Relaxed structures: YAlO3

Biaxial strain was applied to YAlO3 in the (001) plane. Positive strain is tensile. Indices refer to the conventional cell of the ordered crystal (Imma). The atoms and the rest of the lattice relaxed, so that the only stress is the imposed one.

YAlO3 (Imma), -2% biaxial strain in the (001) plane, relaxed in PBEsol (Quantum ESPRESSO):
{"group": "Imma", "cell": {"a": 5.093, "b": 7.267, "c": 5.299}, "sites": [["Al", "4b", 0, 0, 0.5], ["O", "4e", 0, 0.25, 0.4097], ["O", "8g", 0.25, 0.0492, 0.75], ["Y", "4e", 0, 0.25, 0.9897]]}

YAlO3 (Imma), -1% biaxial strain in the (001) plane, relaxed in PBEsol (Quantum ESPRESSO):
{"group": "Imma", "cell": {"a": 5.145, "b": 7.341, "c": 5.27}, "sites": [["Al", "4b", 0, 0, 0.5], ["O", "4e", 0, 0.25, 0.4093], ["O", "8g", 0.25, 0.0498, 0.75], ["Y", "4e", 0, 0.25, 0.9877]]}

YAlO3 (Imma), +1% biaxial strain in the (001) plane, relaxed in PBEsol (Quantum ESPRESSO):
{"group": "Imma", "cell": {"a": 5.249, "b": 7.489, "c": 5.211}, "sites": [["Al", "4b", 0, 0, 0.5], ["O", "4e", 0, 0.25, 0.5917], ["O", "8g", 0.25, 0.0513, 0.25], ["Y", "4e", 0, 0.25, 0.0166]]}

YAlO3 (Imma), +2% biaxial strain in the (001) plane, relaxed in PBEsol (Quantum ESPRESSO):
{"group": "Imma", "cell": {"a": 5.301, "b": 7.563, "c": 5.182}, "sites": [["Al", "4b", 0, 0, 0.5], ["O", "4e", 0, 0.25, 0.4077], ["O", "8g", 0.25, 0.0521, 0.75], ["Y", "4e", 0, 0.25, 0.9811]]}

YAlO3 (Imma), +2% biaxial strain in the (001) plane, other dimensions held, relaxed in PBEsol (Quantum ESPRESSO):
{"group": "Imma", "cell": {"a": 5.301, "b": 7.563, "c": 5.241}, "sites": [["Al", "4b", 0, 0, 0.5], ["O", "4e", 0, 0.25, 0.5937], ["O", "8g", 0.25, 0.0526, 0.25], ["Y", "4e", 0, 0.25, 0.0183]]}
